Relaxed structures: BaCu4As2

In BaCu4As2, one As atom in 8 was replaced by Si, S or Sn. All runs used one cell of 28 atoms, in which the atoms and the lattice relaxed.

BaCu4As2 (R-3m), relaxed in HSE06:
{"group": "R-3m", "cell": {"a": 4.239, "c": 24.617}, "sites": [["As", "6c", 0, 0, 0.2431], ["Ba", "3a", 0, 0, 0], ["Cu", "6c", 0, 0, 0.1434], ["Cu", "6c", 0, 0, 0.4414]]}

Si substituting for As in BaCu4As2 (R-3m), 1 in 8, relaxed in r2SCAN:
{"group": "R3m", "cell": {"a": 8.348, "c": 24.818}, "sites": [["As", "3a", 0, 0, 0.2411], ["As", "9b", 0.0002, 0.5001, 0.7579], ["As", "9b", 0.0011, 0.5006, 0.2432], ["Ba", "3a", 0, 0, 0.0004], ["Ba", "9b", 0.0009, 0.5004, 0.0001], ["Cu", "3a", 0, 0, 0.1432], ["Cu", "3a", 0, 0, 0.4492], ["Cu", "3a", 0, 0, 0.559], ["Cu", "3a", 0, 0, 0.8572], ["Cu", "9b", 0.0038, 0.5019, 0.4415], ["Cu", "9b", 0.1669, 0.3339, 0.8872], ["Cu", "9b", 0.1705, 0.341, 0.189], ["Cu", "9b", 0.1746, 0.3492, 0.4771], ["Si", "3a", 0, 0, 0.7621]]}

Si substituting for As in BaCu4As2 (R-3m), 1 in 8, relaxed in PBEsol:
{"group": "R3m", "cell": {"a": 8.268, "c": 24.53}, "sites": [["As", "3a", 0, 0, 0.7583], ["As", "9b", 0.0006, 0.5003, 0.2429], ["As", "9b", 0.1669, 0.3338, 0.0896], ["Ba", "3a", 0, 0, 0.9993], ["Ba", "9b", 0.1669, 0.3339, 0.3332], ["Cu", "3a", 0, 0, 0.1422], ["Cu", "3a", 0, 0, 0.4406], ["Cu", "3a", 0, 0, 0.5507], ["Cu", "3a", 0, 0, 0.8568], ["Cu", "9b", 0.0008, 0.5004, 0.4463], ["Cu", "9b", 0.007, 0.5035, 0.1442], ["Cu", "9b", 0.0134, 0.5067, 0.8563], ["Cu", "9b", 0.168, 0.3359, 0.892], ["Si", "3a", 0, 0, 0.2384]]}

Si substituting for As in BaCu4As2 (R-3m), 1 in 8, relaxed in HSE06:
{"group": "R3m", "cell": {"a": 8.452, "c": 24.726}, "sites": [["As", "3a", 0, 0, 0.7584], ["As", "9b", 0.1669, 0.3338, 0.5755], ["As", "9b", 0.1674, 0.3347, 0.0899], ["Ba", "3a", 0, 0, 0.9999], ["Ba", "9b", 0.1671, 0.3343, 0.3335], ["Cu", "3a", 0, 0, 0.1428], ["Cu", "3a", 0, 0, 0.4396], ["Cu", "3a", 0, 0, 0.5546], ["Cu", "3a", 0, 0, 0.858], ["Cu", "9b", 0.0049, 0.5024, 0.143], ["Cu", "9b", 0.0134, 0.5067, 0.8573], ["Cu", "9b", 0.167, 0.3339, 0.7765], ["Cu", "9b", 0.1688, 0.3376, 0.8936], ["Si", "3a", 0, 0, 0.2391]]}

S substituting for As in BaCu4As2 (R-3m), 1 in 8, relaxed in r2SCAN:
{"group": "R3m", "cell": {"a": 8.341, "c": 24.76}, "sites": [["As", "3a", 0, 0, 0.7567], ["As", "9b", 0.0008, 0.5004, 0.7562], ["As", "9b", 0.1673, 0.3345, 0.5766], ["Ba", "3a", 0, 0, 0.0003], ["Ba", "9b", 0.0027, 0.5013, 0.9996], ["Cu", "3a", 0, 0, 0.1539], ["Cu", "3a", 0, 0, 0.4477], ["Cu", "3a", 0, 0, 0.5659], ["Cu", "3a", 0, 0, 0.8559], ["Cu", "9b", 0.17, 0.3401, 0.7768], ["Cu", "9b", 0.1719, 0.3437, 0.8854], ["Cu", "9b", 0.1736, 0.3473, 0.4776], ["Cu", "9b", 0.1828, 0.3657, 0.1851], ["S", "3a", 0, 0, 0.2475]]}

S substituting for As in BaCu4As2 (R-3m), 1 in 8, relaxed in PBEsol:
{"group": "R3m", "cell": {"a": 8.256, "c": 24.444}, "sites": [["As", "3a", 0, 0, 0.2439], ["As", "9b", 0, 0.5, 0.2444], ["As", "9b", 0.0024, 0.5012, 0.7564], ["Ba", "3a", 0, 0, 0.9997], ["Ba", "9b", 0.1681, 0.3362, 0.3341], ["Cu", "3a", 0, 0, 0.1434], ["Cu", "3a", 0, 0, 0.4341], ["Cu", "3a", 0, 0, 0.5517], ["Cu", "3a", 0, 0, 0.8463], ["Cu", "9b", 0.0068, 0.5034, 0.5568], ["Cu", "9b", 0.0125, 0.5062, 0.8564], ["Cu", "9b", 0.0132, 0.5066, 0.4471], ["Cu", "9b", 0.0286, 0.5143, 0.1477], ["S", "3a", 0, 0, 0.7521]]}

S substituting for As in BaCu4As2 (R-3m), 1 in 8, relaxed in HSE06:
{"group": "R3m", "cell": {"a": 8.454, "c": 24.588}, "sites": [["As", "3a", 0, 0, 0.7555], ["As", "9b", 0.0016, 0.5008, 0.7567], ["As", "9b", 0.167, 0.3341, 0.577], ["Ba", "3a", 0, 0, 0.0009], ["Ba", "9b", 0.004, 0.502, 0.0003], ["Cu", "3a", 0, 0, 0.1492], ["Cu", "3a", 0, 0, 0.4438], ["Cu", "3a", 0, 0, 0.57], ["Cu", "3a", 0, 0, 0.8561], ["Cu", "9b", 0.1684, 0.3367, 0.7735], ["Cu", "9b", 0.1707, 0.3414, 0.8889], ["Cu", "9b", 0.1726, 0.3451, 0.4764], ["Cu", "9b", 0.184, 0.368, 0.1871], ["S", "3a", 0, 0, 0.2452]]}

Sn substituting for As in BaCu4As2 (R-3m), 1 in 8, relaxed in r2SCAN:
{"group": "R3m", "cell": {"a": 8.415, "c": 24.976}, "sites": [["As", "3a", 0, 0, 0.7596], ["As", "9b", 0.0027, 0.5014, 0.2424], ["As", "9b", 0.1672, 0.3343, 0.0899], ["Ba", "3a", 0, 0, 0.9991], ["Ba", "9b", 0.1707, 0.3413, 0.3361], ["Cu", "3a", 0, 0, 0.1393], ["Cu", "3a", 0, 0, 0.4431], ["Cu", "3a", 0, 0, 0.5521], ["Cu", "3a", 0, 0, 0.855], ["Cu", "9b", 0.0046, 0.5023, 0.145], ["Cu", "9b", 0.0083, 0.5042, 0.8548], ["Cu", "9b", 0.0129, 0.5064, 0.5551], ["Cu", "9b", 0.1668, 0.3337, 0.7795], ["Sn", "3a", 0, 0, 0.2434]]}

Sn substituting for As in BaCu4As2 (R-3m), 1 in 8, relaxed in PBEsol:
{"group": "R3m", "cell": {"a": 8.33, "c": 24.697}, "sites": [["As", "3a", 0, 0, 0.2411], ["As", "9b", 0.0005, 0.5003, 0.2439], ["As", "9b", 0.1683, 0.3366, 0.0902], ["Ba", "3a", 0, 0, 0.0011], ["Ba", "9b", 0.0084, 0.5042, 0.9972], ["Cu", "3a", 0, 0, 0.1451], ["Cu", "3a", 0, 0, 0.4474], ["Cu", "3a", 0, 0, 0.5569], ["Cu", "3a", 0, 0, 0.8607], ["Cu", "9b", 0.0002, 0.5001, 0.5543], ["Cu", "9b", 0.1684, 0.3369, 0.1885], ["Cu", "9b", 0.1696, 0.3393, 0.4782], ["Cu", "9b", 0.1732, 0.3464, 0.7786], ["Sn", "3a", 0, 0, 0.7556]]}

Sn substituting for As in BaCu4As2 (R-3m), 1 in 8, relaxed in HSE06:
{"group": "R3m", "cell": {"a": 8.521, "c": 24.877}, "sites": [["As", "3a", 0, 0, 0.759], ["As", "9b", 0.0022, 0.5011, 0.2423], ["As", "9b", 0.1673, 0.3346, 0.0896], ["Ba", "3a", 0, 0, 0.9994], ["Ba", "9b", 0.1705, 0.3409, 0.3362], ["Cu", "3a", 0, 0, 0.1385], ["Cu", "3a", 0, 0, 0.4404], ["Cu", "3a", 0, 0, 0.5552], ["Cu", "3a", 0, 0, 0.8562], ["Cu", "9b", 0.0044, 0.5022, 0.1435], ["Cu", "9b", 0.0069, 0.5034, 0.8559], ["Cu", "9b", 0.0124, 0.5062, 0.558], ["Cu", "9b", 0.1669, 0.3338, 0.7771], ["Sn", "3a", 0, 0, 0.2435]]}
